Relaxed structures: CuInO2

In CuInO2, one In atom in 8 was replaced by Co, Cd or Pb. All runs used one cell of 32 atoms, in which the atoms and the lattice relaxed.

CuInO2 (P63/mmc), relaxed in PBEsol+U (SIESTA):
{"group": "P6_3/mmc", "cell": {"a": 3.326, "c": 11.649}, "sites": [["Cu", "2c", "1/3", "2/3", 0.25], ["In", "2a", 0, 0, 0], ["O", "4f", "1/3", "2/3", 0.0915]]}

Co substituting for In in CuInO2 (P63/mmc), 1 in 8, relaxed in PBEsol (VASP):
{"group": "P-3m1", "cell": {"a": 6.51, "c": 11.474}, "sites": [["Co", "1a", 0, 0, 0], ["Cu", "2d", "1/3", "2/3", 0.7511], ["Cu", "6i", 0.1479, 0.2958, 0.2451], ["In", "1b", 0, 0, 0.5], ["In", "3e", 0, 0.5, 0], ["In", "3f", 0, 0.5, 0.5], ["O", "2d", "1/3", "2/3", 0.5926], ["O", "2d", "1/3", "2/3", 0.9095], ["O", "6i", 0.15, 0.2999, 0.0866], ["O", "6i", 0.1661, 0.3322, 0.4042]]}

Co substituting for In in CuInO2 (P63/mmc), 1 in 8, relaxed in PBEsol+U (SIESTA):
{"group": "P-3m1", "cell": {"a": 6.526, "c": 11.6}, "sites": [["Co", "1a", 0, 0, 0], ["Cu", "2d", "1/3", "2/3", 0.751], ["Cu", "6i", 0.1467, 0.2933, 0.2453], ["In", "1b", 0, 0, 0.5], ["In", "3e", 0, 0.5, 0], ["In", "3f", 0, 0.5, 0.5], ["O", "2d", "1/3", "2/3", 0.5924], ["O", "2d", "1/3", "2/3", 0.9097], ["O", "6i", 0.1494, 0.2987, 0.086], ["O", "6i", 0.166, 0.332, 0.4044]]}

Cd substituting for In in CuInO2 (P63/mmc), 1 in 8, relaxed in PBEsol (VASP):
{"group": "P-3m1", "cell": {"a": 6.634, "c": 11.56}, "sites": [["Cd", "1a", 0, 0, 0], ["Cu", "2d", "1/3", "2/3", 0.749], ["Cu", "6i", 0.1772, 0.3544, 0.2503], ["In", "1b", 0, 0, 0.5], ["In", "3e", 0, 0.5, 0], ["In", "3f", 0, 0.5, 0.5], ["O", "2d", "1/3", "2/3", 0.5912], ["O", "2d", "1/3", "2/3", 0.905], ["O", "6i", 0.167, 0.3339, 0.4084], ["O", "6i", 0.1745, 0.349, 0.0946]]}

Cd substituting for In in CuInO2 (P63/mmc), 1 in 8, relaxed in PBEsol+U (SIESTA):
{"group": "P-3m1", "cell": {"a": 6.659, "c": 11.652}, "sites": [["Cd", "1a", 0, 0, 0], ["Cu", "2d", "1/3", "2/3", 0.7491], ["Cu", "6i", 0.1775, 0.3551, 0.2499], ["In", "1b", 0, 0, 0.5], ["In", "3e", 0, 0.5, 0], ["In", "3f", 0, 0.5, 0.5], ["O", "2d", "1/3", "2/3", 0.5909], ["O", "2d", "1/3", "2/3", 0.9055], ["O", "6i", 0.167, 0.334, 0.4086], ["O", "6i", 0.1733, 0.3466, 0.0938]]}

Pb substituting for In in CuInO2 (P63/mmc), 1 in 8, spin-polarized, relaxed in PBEsol (VASP):
{"group": "P-3m1", "cell": {"a": 6.689, "c": 11.578}, "sites": [["Cu", "2d", "1/3", "2/3", 0.7491], ["Cu", "6i", 0.1801, 0.3602, 0.2529], ["In", "1b", 0, 0, 0.5], ["In", "3e", 0, 0.5, 0], ["In", "3f", 0, 0.5, 0.5], ["O", "2d", "1/3", "2/3", 0.5913], ["O", "2d", "1/3", "2/3", 0.9066], ["O", "6i", 0.1672, 0.3344, 0.4102], ["O", "6i", 0.1769, 0.3538, 0.0963], ["Pb", "1a", 0, 0, 0]]}

Pb substituting for In in CuInO2 (P63/mmc), 1 in 8, spin-polarized, relaxed in r2SCAN (VASP):
{"group": "P-3m1", "cell": {"a": 6.696, "c": 11.62}, "sites": [["Cu", "2d", "1/3", "2/3", 0.7487], ["Cu", "6i", 0.1782, 0.3564, 0.2527], ["In", "1b", 0, 0, 0.5], ["In", "3e", 0, 0.5, 0], ["In", "3f", 0, 0.5, 0.5], ["O", "2d", "1/3", "2/3", 0.5906], ["O", "2d", "1/3", "2/3", 0.9067], ["O", "6i", 0.1671, 0.3341, 0.4104], ["O", "6i", 0.1774, 0.3547, 0.0958], ["Pb", "1a", 0, 0, 0]]}

Pb substituting for In in CuInO2 (P63/mmc), 1 in 8, spin-polarized, relaxed in PBEsol+U (SIESTA):
{"group": "P-3m1", "cell": {"a": 6.712, "c": 11.701}, "sites": [["Cu", "2d", "1/3", "2/3", 0.7494], ["Cu", "6i", 0.1817, 0.3635, 0.253], ["In", "1b", 0, 0, 0.5], ["In", "3e", 0, 0.5, 0], ["In", "3f", 0, 0.5, 0.5], ["O", "2d", "1/3", "2/3", 0.5911], ["O", "2d", "1/3", "2/3", 0.9075], ["O", "6i", 0.1672, 0.3345, 0.4105], ["O", "6i", 0.1758, 0.3516, 0.0955], ["Pb", "1a", 0, 0, 0]]}
